Relaxed structures: SiC

A uniaxial stress strained SiC along [1-100]. Positive strain is tensile. The atoms and the rest of the lattice relaxed, so that the only stress is the imposed one.

SiC (P63mc), -0.5% uniaxial strain along [1-100], relaxed in PBE (VASP):
{"group": "Cmc2_1", "cell": {"a": 3.099, "b": 5.334, "c": 20.25}, "sites": [["C", "4a", 0, 0, 0.9062], ["C", "4a", 0, 0.3314, 0.6559], ["C", "4a", 0, 0.3342, 0.2813], ["C", "4a", 0, 0.3343, 0.0311], ["Si", "4a", 0, 0.0004, 0.9999], ["Si", "4a", 0, 0.3319, 0.7499], ["Si", "4a", 0, 0.3338, 0.375], ["Si", "4a", 0, 0.3347, 0.1248]]}

SiC (P63mc), +0.5% uniaxial strain along [1-100], relaxed in PBE (VASP):
{"group": "Cmc2_1", "cell": {"a": 3.092, "b": 5.388, "c": 20.234}, "sites": [["C", "4a", 0, 0, 0.9061], ["C", "4a", 0, 0.3324, 0.5311], ["C", "4a", 0, 0.3325, 0.7812], ["C", "4a", 0, 0.3352, 0.1559], ["Si", "4a", 0, 0.0004, 0.9999], ["Si", "4a", 0, 0.332, 0.6248], ["Si", "4a", 0, 0.3329, 0.875], ["Si", "4a", 0, 0.3347, 0.2499]]}

SiC (P63mc), +1% uniaxial strain along [1-100], relaxed in PBE (VASP):
{"group": "Cmc2_1", "cell": {"a": 3.089, "b": 5.415, "c": 20.227}, "sites": [["C", "4a", 0, 0, 0.9061], ["C", "4a", 0, 0.3316, 0.531], ["C", "4a", 0, 0.3316, 0.7812], ["C", "4a", 0, 0.3369, 0.1558], ["Si", "4a", 0, 0.0008, 0], ["Si", "4a", 0, 0.3308, 0.6249], ["Si", "4a", 0, 0.3324, 0.8751], ["Si", "4a", 0, 0.336, 0.25]]}

SiC (P63mc), +1% uniaxial strain along [1-100], other dimensions held, relaxed in PBE (VASP):
{"group": "Cmc2_1", "cell": {"a": 3.095, "b": 5.415, "c": 20.242}, "sites": [["C", "4a", 0, 0, 0.9061], ["C", "4a", 0, 0.3319, 0.531], ["C", "4a", 0, 0.332, 0.7812], ["C", "4a", 0, 0.3362, 0.1558], ["Si", "4a", 0, 0.0006, 0], ["Si", "4a", 0, 0.3313, 0.6249], ["Si", "4a", 0, 0.3326, 0.8751], ["Si", "4a", 0, 0.3355, 0.25]]}
